Relaxed structures: TiPt3Si4

Hydrostatic pressure was applied to TiPt3Si4. The atoms and the lattice relaxed at each pressure.

TiPt3Si4 (Pm), relaxed in LAK (VASP):
{"group": "Pm", "cell": {"a": 5.583, "b": 3.566, "c": 6.267, "beta": 90.11}, "sites": [["Pt", "1a", 0.9945, 0, 0.7823], ["Pt", "1b", 0.5012, 0.5, 0.3243], ["Pt", "1b", 0.9966, 0.5, 0.1971], ["Si", "1a", 0.1772, 0, 0.4148], ["Si", "1a", 0.6629, 0, 0.0733], ["Si", "1b", 0.3289, 0.5, 0.9432], ["Si", "1b", 0.8354, 0.5, 0.5686], ["Ti", "1a", 0.5034, 0, 0.6964]]}

TiPt3Si4 (Pm), at 1.5 GPa, relaxed in PBE (VASP):
{"group": "Pm", "cell": {"a": 5.573, "b": 3.558, "c": 6.2, "beta": 90.07}, "sites": [["Pt", "1a", 0.0005, 0, 0.7916], ["Pt", "1b", 0.4976, 0.5, 0.3236], ["Pt", "1b", 0.9927, 0.5, 0.1934], ["Si", "1a", 0.1773, 0, 0.4141], ["Si", "1a", 0.6643, 0, 0.0746], ["Si", "1b", 0.3253, 0.5, 0.9363], ["Si", "1b", 0.8344, 0.5, 0.5742], ["Ti", "1a", 0.5079, 0, 0.6924]]}

TiPt3Si4 (Pm), at 3 GPa, relaxed in PBE (VASP):
{"group": "Pm", "cell": {"a": 5.561, "b": 3.543, "c": 6.182, "beta": 90.03}, "sites": [["Pt", "1a", 0.0012, 0, 0.7925], ["Pt", "1b", 0.497, 0.5, 0.3239], ["Pt", "1b", 0.9923, 0.5, 0.1926], ["Si", "1a", 0.1766, 0, 0.4145], ["Si", "1a", 0.6636, 0, 0.0742], ["Si", "1b", 0.3263, 0.5, 0.9363], ["Si", "1b", 0.8348, 0.5, 0.5741], ["Ti", "1a", 0.5083, 0, 0.6919]]}

TiPt3Si4 (Pm), at 4.5 GPa, relaxed in PBE (VASP):
{"group": "Pm", "cell": {"a": 5.549, "b": 3.529, "c": 6.166, "beta": 90.02}, "sites": [["Pt", "1a", 0.0019, 0, 0.2066], ["Pt", "1b", 0.4964, 0.5, 0.6758], ["Pt", "1b", 0.9919, 0.5, 0.8082], ["Si", "1a", 0.1759, 0, 0.5851], ["Si", "1a", 0.663, 0, 0.9261], ["Si", "1b", 0.3272, 0.5, 0.0638], ["Si", "1b", 0.835, 0.5, 0.4258], ["Ti", "1a", 0.5087, 0, 0.3087]]}

TiPt3Si4 (Pm), at 6 GPa, relaxed in PBE (VASP):
{"group": "Pm", "cell": {"a": 5.538, "b": 3.515, "c": 6.15, "beta": 90.06}, "sites": [["Pt", "1a", 0.0025, 0, 0.2058], ["Pt", "1b", 0.4958, 0.5, 0.6755], ["Pt", "1b", 0.9915, 0.5, 0.8089], ["Si", "1a", 0.1753, 0, 0.5846], ["Si", "1a", 0.6625, 0, 0.9264], ["Si", "1b", 0.3281, 0.5, 0.0638], ["Si", "1b", 0.8352, 0.5, 0.4258], ["Ti", "1a", 0.5091, 0, 0.3092]]}

TiPt3Si4 (Pm), at 6 GPa, relaxed in LAK (VASP):
{"group": "Pm", "cell": {"a": 5.53, "b": 3.511, "c": 6.198, "beta": 90.07}, "sites": [["Pt", "1a", 0.9977, 0, 0.786], ["Pt", "1b", 0.4982, 0.5, 0.3259], ["Pt", "1b", 0.9937, 0.5, 0.1932], ["Si", "1a", 0.1752, 0, 0.4159], ["Si", "1a", 0.6614, 0, 0.073], ["Si", "1b", 0.3307, 0.5, 0.9427], ["Si", "1b", 0.8371, 0.5, 0.5682], ["Ti", "1a", 0.506, 0, 0.695]]}
